Sn5S3Te2 (R-3m)

Sn5S3Te2 was modelled from Pb5S3Te2 (Cm; itself made from PbS by substitution) by replacing Pb by Sn.

Method
PBEsol: plane-wave DFT (VASP), gave the structure
SevenNet-l3i5: machine-learned potential, relaxed for itself

Computing times, on virtual CPUs of a shared server
Method | k-points | One run
PBEsol (VASP) | 7×7×7 | 4.5 min on 2 CPUs
SevenNet-l3i5 | n/a | under 1 s on 1 CPU
One run is the wall time to compute the 10-atom cell from scratch, at fixed geometry with those k-points, plus any analysis of its bands, orbitals and charges, which differs between methods.

A machine-learned potential finds that this structure, once disturbed, distorts and gains at least 9 meV per atom. The formation energy's elemental references include the S8 molecule.

Structure
The crystal is trigonal (R-3m). Its primitive cell in extended XYZ format, in Å:
10
Lattice="3.6556 -2.1105 -0.0006 3.6556 2.1105 -0.0006 -2.434 0 17.1059" pbc="T T T"
S 2.222 0 8.199
S -0.216 0 5.056
S 4.658 0 1.912
Te -0.214 0 15.544
Te 4.66 0 11.672
Sn 7.095 0 0.368
Sn 2.223 0 13.608
Sn -0.215 0 9.742
Sn 4.659 0 6.622
Sn 2.221 0 3.488

Properties
Formation energy (eV/atom): PBEsol gives −0.373, SevenNet-l3i5 gives −0.348
Volume per atom (Å³): PBEsol gives 26.39, SevenNet-l3i5 gives 27.72
Bulk modulus (GPa): SevenNet-l3i5 gives 50

It has no band gap in PBEsol. Local-orbital vdW-DF-cx in the program SIESTA disagrees on the formation energy, giving −0.510 eV/atom. mBJ in the program VASP has no result, as it failed a test of convergence.

Stability
At 0 K, SevenNet-l3i5 finds it unstable, with imaginary vibration at the zone centre (down to 80i cm⁻¹).